Relaxed structures: AlSiO3

In AlSiO3, a fraction x of the O atoms was replaced by S. Every composition used one cell of 10 atoms with 6 of these sites, and the atoms and the lattice relaxed.

AlSiO3 (P-31m), relaxed in LDA (VASP):
{"group": "P-31m", "cell": {"a": 4.695, "c": 5.562}, "sites": [["Al", "2c", "1/3", "2/3", 0], ["O", "6k", 0, 0.3314, 0.1868], ["Si", "2e", 0, 0, 0.2922]]}

AlSiO3 (P-31m), relaxed in BEEF-vdW (VASP):
{"group": "P-31m", "cell": {"a": 4.764, "c": 5.609}, "sites": [["Al", "2c", "1/3", "2/3", 0], ["O", "6k", 0, 0.3297, 0.1882], ["Si", "2e", 0, 0, 0.2927]]}

AlSiO3 (P-31m), relaxed in r2SCAN+D4 (our DFT code):
{"group": "P-31m", "cell": {"a": 4.703, "c": 5.567}, "sites": [["Al", "2c", "1/3", "2/3", 0], ["O", "6k", 0, 0.3304, 0.1876], ["Si", "2e", 0, 0, 0.2924]]}

Al2Si2SO5 (Cm), relaxed in PBEsol (our DFT code):
{"group": "Cm", "cell": {"a": 4.926, "b": 8.387, "c": 5.745, "beta": 96.49}, "sites": [["Al", "4b", 0.0079, 0.3272, 0.9819], ["O", "2a", 0.1549, 0.5, 0.8047], ["O", "4b", 0.1494, 0.1604, 0.8104], ["O", "4b", 0.3527, 0.3348, 0.1598], ["S", "2a", 0.3941, 0, 0.2828], ["Si", "2a", 0.4655, 0.5, 0.709], ["Si", "2a", 0.4657, 0.5, 0.2995]]}

Al2Si2SO5 (Cm), relaxed in r2SCAN (our DFT code):
{"group": "Cm", "cell": {"a": 4.928, "b": 8.358, "c": 5.744, "beta": 96.42}, "sites": [["Al", "4b", 0.4916, 0.1734, 0.0183], ["O", "2a", 0.3432, 0, 0.1943], ["O", "4b", 0.1476, 0.1642, 0.8412], ["O", "4b", 0.3507, 0.3402, 0.1888], ["S", "2a", 0.1086, 0.5, 0.7173], ["Si", "2a", 0.034, 0, 0.7005], ["Si", "2a", 0.0344, 0, 0.2913]]}

Al2Si2SO5 (Cm), relaxed in LDA (VASP):
{"group": "Cm", "cell": {"a": 4.892, "b": 8.323, "c": 5.714, "beta": 96.57}, "sites": [["Al", "4b", 0.4927, 0.1728, 0.0186], ["O", "2a", 0.3468, 0, 0.1944], ["O", "4b", 0.1469, 0.1653, 0.8419], ["O", "4b", 0.3506, 0.3397, 0.1889], ["S", "2a", 0.104, 0.5, 0.7146], ["Si", "2a", 0.0328, 0, 0.7002], ["Si", "2a", 0.0359, 0, 0.2921]]}

Al2Si2SO5 (Cm), relaxed in BEEF-vdW (VASP):
{"group": "Cm", "cell": {"a": 4.985, "b": 8.44, "c": 5.77, "beta": 96.33}, "sites": [["Al", "4b", 0.0082, 0.3268, 0.9823], ["O", "2a", 0.1578, 0.5, 0.804], ["O", "4b", 0.1488, 0.16, 0.8106], ["O", "4b", 0.3515, 0.3358, 0.1612], ["S", "2a", 0.3903, 0, 0.2803], ["Si", "2a", 0.4664, 0.5, 0.708], ["Si", "2a", 0.4685, 0.5, 0.2995]]}

Al2Si2S3O3 (P1), relaxed in PBEsol (our DFT code):
10
Lattice="4.6188 -0.3754 -2.6481 -4.5768 -0.1085 -2.5736 -0.1816 6.0209 0.573" pbc="T T T"
O 0.033 0.708 -3.592
S 1.491 4.033 -3.639
S -1.75 4.25 -3.581
Al 1.487 -0.206 -2.691
Al -1.34 -0.045 -2.473
O -0.135 5.018 -1.134
S 1.625 1.426 -0.996
O -1.48 1.03 -0.836
Si -0.249 1.769 0.058
Si -0.241 4.166 0.29

Al2Si2S3O3 (P1), relaxed in LDA (VASP):
10
Lattice="4.5781 -0.3809 -2.6309 -4.5381 -0.1145 -2.5591 -0.1804 5.985 0.5862" pbc="T T T"
O 0.033 0.687 -3.574
S 1.481 3.986 -3.591
S -1.738 4.211 -3.533
Al 1.473 -0.211 -2.679
Al -1.33 -0.048 -2.458
O -0.13 4.997 -1.106
S 1.614 1.421 -0.998
O -1.476 1.013 -0.834
Si -0.248 1.764 0.051
Si -0.24 4.139 0.308

Al2Si2S3O3 (P1), relaxed in BEEF-vdW (VASP):
10
Lattice="4.7012 -0.3519 -2.6758 -4.6483 -0.1189 -2.5803 -0.1631 6.0448 0.5601" pbc="T T T"
S 1.532 4.084 -3.697
O 0.033 0.724 -3.619
S -1.736 4.276 -3.632
Al 1.501 -0.208 -2.702
Al -1.353 -0.038 -2.485
O -0.123 5.028 -1.149
S 1.642 1.426 -1.003
O -1.48 1.045 -0.838
Si -0.236 1.777 0.053
Si -0.222 4.181 0.287

Al2Si2S3O3 (P1), relaxed in r2SCAN+D4 (our DFT code):
10
Lattice="4.6292 -0.365 -2.6477 -4.5818 -0.1225 -2.5613 -0.1674 5.9952 0.5785" pbc="T T T"
O 0.032 0.701 -3.587
S 1.503 4.019 -3.631
S -1.719 4.228 -3.57
Al 1.482 -0.211 -2.684
Al -1.332 -0.045 -2.462
O -0.121 4.995 -1.116
S 1.618 1.415 -0.993
O -1.472 1.023 -0.83
Si -0.245 1.762 0.054
Si -0.226 4.144 0.298

Al2Si2S5O (Cm), relaxed in PBEsol (our DFT code):
{"group": "Cm", "cell": {"a": 5.696, "b": 9.971, "c": 6.142, "beta": 95.8}, "sites": [["Al", "4b", 0.4817, 0.1535, 0.9793], ["O", "2a", 0.3125, 0, 0.8348], ["S", "2a", 0.1547, 0.5, 0.239], ["S", "4b", 0.1935, 0.1814, 0.2251], ["S", "4b", 0.3065, 0.3301, 0.753], ["Si", "2a", 0.0304, 0, 0.3115], ["Si", "2a", 0.0389, 0, 0.6997]]}

Al2Si2S5O (Cm), relaxed in r2SCAN (our DFT code):
{"group": "Cm", "cell": {"a": 5.717, "b": 10.017, "c": 6.17, "beta": 95.86}, "sites": [["Al", "4b", 0.4806, 0.153, 0.9795], ["O", "2a", 0.3102, 0, 0.8348], ["S", "2a", 0.1582, 0.5, 0.2341], ["S", "4b", 0.1925, 0.1792, 0.2233], ["S", "4b", 0.308, 0.3309, 0.7557], ["Si", "2a", 0.0312, 0, 0.3136], ["Si", "2a", 0.0384, 0, 0.7006]]}

Al2Si2S5O (Cm), relaxed in LDA (VASP):
{"group": "Cm", "cell": {"a": 5.663, "b": 9.904, "c": 6.098, "beta": 95.98}, "sites": [["Al", "4b", 0.4816, 0.1531, 0.9789], ["O", "2a", 0.3127, 0, 0.8367], ["S", "2a", 0.155, 0.5, 0.2402], ["S", "4b", 0.1945, 0.182, 0.2256], ["S", "4b", 0.3051, 0.3299, 0.7519], ["Si", "2a", 0.0316, 0, 0.3112], ["Si", "2a", 0.0382, 0, 0.6991]]}

Al2Si2S5O (Cm), relaxed in BEEF-vdW (VASP):
{"group": "Cm", "cell": {"a": 5.748, "b": 10.086, "c": 6.195, "beta": 95.74}, "sites": [["Al", "4b", 0.4812, 0.1536, 0.9798], ["O", "2a", 0.3099, 0, 0.8333], ["S", "2a", 0.1578, 0.5, 0.2344], ["S", "4b", 0.1932, 0.1792, 0.2251], ["S", "4b", 0.3079, 0.3305, 0.7551], ["Si", "2a", 0.0308, 0, 0.3127], ["Si", "2a", 0.0371, 0, 0.6997]]}

AlSiS3 (P-31m), relaxed in HSE06 (our DFT code):
{"group": "P-31m", "cell": {"a": 5.959, "c": 6.248}, "sites": [["Al", "2c", "1/3", "2/3", 0], ["S", "6k", 0, 0.3507, 0.2286], ["Si", "2e", 0, 0, 0.3103]]}

AlSiS3 (P-31m), relaxed in PBEsol (our DFT code):
{"group": "P-31m", "cell": {"a": 5.946, "c": 6.206}, "sites": [["Al", "2c", "1/3", "2/3", 0], ["S", "6k", 0, 0.3535, 0.2322], ["Si", "2e", 0, 0, 0.3099]]}

AlSiS3 (P-31m), relaxed in r2SCAN (our DFT code):
{"group": "P-31m", "cell": {"a": 5.974, "c": 6.238}, "sites": [["Al", "2c", "1/3", "2/3", 0], ["S", "6k", 0, 0.3505, 0.2295], ["Si", "2e", 0, 0, 0.3105]]}

AlSiS3 (P-31m), relaxed in LDA (VASP):
{"group": "P-31m", "cell": {"a": 5.912, "c": 6.152}, "sites": [["Al", "2c", "1/3", "2/3", 0], ["S", "6k", 0, 0.3544, 0.2333], ["Si", "2e", 0, 0, 0.3098]]}

AlSiS3 (P-31m), relaxed in BEEF-vdW (VASP):
{"group": "P-31m", "cell": {"a": 6.003, "c": 6.271}, "sites": [["Al", "2c", "1/3", "2/3", 0], ["S", "6k", 0, 0.3509, 0.2304], ["Si", "2e", 0, 0, 0.3104]]}

AlSiS3 (P-31m), relaxed in r2SCAN+D4 (our DFT code):
{"group": "P-31m", "cell": {"a": 5.955, "c": 6.197}, "sites": [["Al", "2c", "1/3", "2/3", 0], ["S", "6k", 0, 0.3512, 0.2308], ["Si", "2e", 0, 0, 0.3103]]}
